Relaxed structures: AuInSn2

The amount of Ag in AuInSn2 was varied, by putting it in place of one Au atom in cells of 32 and 16 atoms. In each cell the atoms and the lattice relaxed.

AuInSn2 (P4mm), relaxed in r2SCAN (VASP):
{"group": "P4mm", "cell": {"a": 3.356, "c": 8.532}, "sites": [["Au", "1b", 0.5, 0.5, 0.7542], ["In", "1a", 0, 0, 0.965], ["Sn", "1a", 0, 0, 0.5362], ["Sn", "1b", 0.5, 0.5, 0.2446]]}

Ag substituting for Au in AuInSn2 (P4mm), 12.5% Ag, relaxed in PBEsol (VASP):
{"group": "I4mm", "cell": {"a": 9.341, "c": 17.088}, "sites": [["Ag", "2a", 0, 0, 0.3774], ["Au", "2a", 0, 0, 0.8767], ["Au", "4b", 0, 0.5, 0.3763], ["Au", "8c", 0.2388, 0.2388, 0.3769], ["In", "8d", 0, 0.2494, 0.9807], ["In", "8d", 0, 0.2528, 0.4862], ["Sn", "2a", 0, 0, 0.1216], ["Sn", "2a", 0, 0, 0.6229], ["Sn", "4b", 0, 0.5, 0.1226], ["Sn", "8c", 0.25, 0.25, 0.6231], ["Sn", "8d", 0, 0.2497, 0.7698], ["Sn", "8d", 0, 0.2517, 0.2642]]}

Ag substituting for Au in AuInSn2 (P4mm), 25% Ag, relaxed in PBEsol (VASP):
{"group": "I4mm", "cell": {"a": 6.686, "c": 16.644}, "sites": [["Ag", "2a", 0, 0, 0.6264], ["Au", "2a", 0, 0, 0.1258], ["Au", "4b", 0, 0.5, 0.1266], ["In", "8c", 0.2481, 0.2481, 0.234], ["Sn", "2a", 0, 0, 0.3735], ["Sn", "2a", 0, 0, 0.8713], ["Sn", "4b", 0, 0.5, 0.3733], ["Sn", "8c", 0.2483, 0.2483, 0.0168]]}

Ag substituting for Au in AuInSn2 (P4mm), 25% Ag, relaxed in r2SCAN (VASP):
{"group": "I4mm", "cell": {"a": 6.723, "c": 16.953}, "sites": [["Ag", "2a", 0, 0, 0.1258], ["Au", "2a", 0, 0, 0.6255], ["Au", "4b", 0, 0.5, 0.1275], ["In", "8c", 0.2474, 0.2474, 0.734], ["Sn", "2a", 0, 0, 0.3699], ["Sn", "2a", 0, 0, 0.8727], ["Sn", "4b", 0, 0.5, 0.3743], ["Sn", "8c", 0.2474, 0.2474, 0.5167]]}
